Relaxed structures: CuIn2Sn2

Biaxial strain was applied to CuIn2Sn2 in the (100) plane. Positive strain is tensile. Indices refer to the conventional cell of the ordered crystal (C2/c). The atoms and the rest of the lattice relaxed, so that the only stress is the imposed one.

CuIn2Sn2 (C2/c), -1% biaxial strain in the (100) plane, relaxed in PBEsol (VASP):
{"group": "C2/c", "cell": {"a": 6.447, "b": 11.379, "c": 6.158, "beta": 91.94}, "sites": [["Cu", "4e", 0, 0.2513, 0.75], ["In", "8f", 0.1724, 0.3766, 0.4265], ["Sn", "8f", 0.172, 0.1236, 0.0742]]}

CuIn2Sn2 (C2/c), -0.5% biaxial strain in the (100) plane, relaxed in PBEsol (VASP):
{"group": "C2/c", "cell": {"a": 6.426, "b": 11.437, "c": 6.189, "beta": 92.03}, "sites": [["Cu", "4e", 0, 0.2513, 0.75], ["In", "8f", 0.1733, 0.3765, 0.427], ["Sn", "8f", 0.1725, 0.1239, 0.0741]]}

CuIn2Sn2 (C2/c), +0.5% biaxial strain in the (100) plane, relaxed in PBEsol (VASP):
{"group": "C2/c", "cell": {"a": 6.382, "b": 11.552, "c": 6.251, "beta": 92.12}, "sites": [["Cu", "4e", 0, 0.2509, 0.75], ["In", "8f", 0.1748, 0.3767, 0.4285], ["Sn", "8f", 0.1739, 0.1243, 0.0735]]}

CuIn2Sn2 (C2/c), +1% biaxial strain in the (100) plane, relaxed in PBEsol (VASP):
{"group": "C2/c", "cell": {"a": 6.359, "b": 11.609, "c": 6.282, "beta": 92.27}, "sites": [["Cu", "4e", 0, 0.2508, 0.75], ["In", "8f", 0.1757, 0.3769, 0.4294], ["Sn", "8f", 0.1746, 0.1245, 0.0729]]}

CuIn2Sn2 (C2/c), +1% biaxial strain in the (100) plane, other dimensions held, relaxed in PBEsol (VASP):
{"group": "C2/c", "cell": {"a": 6.403, "b": 11.609, "c": 6.282, "beta": 92.05}, "sites": [["Cu", "4e", 0, 0.2509, 0.75], ["In", "8f", 0.1755, 0.3768, 0.4289], ["Sn", "8f", 0.1744, 0.1249, 0.0733]]}
